Relaxed structures: GeS

Biaxial strain was applied to a sheet of GeS in its plane. Positive strain is tensile. Only the atoms relaxed in the strained cells.

A sheet of GeS, relaxed in rVV10 (VASP):
4
Lattice="3.76 0 0 0 4.3709 0 0 0 15.6863" pbc="T T F"
Ge 0.94 1.642 6.55
S 2.82 4.348 6.74
S 0.94 2.162 8.946
Ge 2.82 3.827 9.137

A sheet of GeS, relaxed in LAK (VASP) (doubtful: it relaxed to a cell whose proportions differ from the given one's by over 8%):
4
Lattice="3.586 0 0 0 4.8174 0 0 0 15.6863" pbc="T T F"
Ge 0.896 1.69 6.512
S 2.689 0.094 6.866
S 0.896 2.503 8.82
Ge 2.689 4.099 9.175

A sheet of GeS, -2% biaxial strain in its plane, relaxed in PBE (GPAW):
4
Lattice="3.5849 0 0 0 4.3611 0 0 0 15.6863" pbc="T T F"
Ge 0.896 1.638 6.557
S 2.689 4.338 6.758
S 0.896 2.158 8.928
Ge 2.689 3.818 9.129

A sheet of GeS, -1% biaxial strain in its plane, relaxed in PBE (GPAW):
4
Lattice="3.6215 0 0 0 4.4056 0 0 0 15.6863" pbc="T T F"
Ge 0.905 1.642 6.559
S 2.716 4.395 6.765
S 0.905 2.192 8.921
Ge 2.716 3.845 9.127

A sheet of GeS, +2% biaxial strain in its plane, relaxed in PBE (GPAW):
4
Lattice="3.7313 0 0 0 4.5391 0 0 0 15.6863" pbc="T T F"
Ge 0.933 1.657 6.568
S 2.798 0.024 6.786
S 0.933 2.294 8.9
Ge 2.798 3.926 9.118

A sheet of GeS, +2% biaxial strain in its plane, relaxed in rVV10 (VASP):
4
Lattice="3.8351 0 0 0 4.4584 0 0 0 15.6863" pbc="T T F"
Ge 0.959 1.653 6.561
S 2.876 4.456 6.75
S 0.959 2.227 8.936
Ge 2.876 3.882 9.126

A sheet of GeS, +2% biaxial strain in its plane, relaxed in LAK (VASP) (doubtful: it relaxed to a cell whose proportions differ from the given one's by over 8%):
4
Lattice="3.6581 0 0 0 4.9125 0 0 0 15.6863" pbc="T T F"
Ge 0.915 1.702 6.522
S 2.744 0.117 6.884
S 0.915 2.574 8.802
Ge 2.744 4.158 9.164
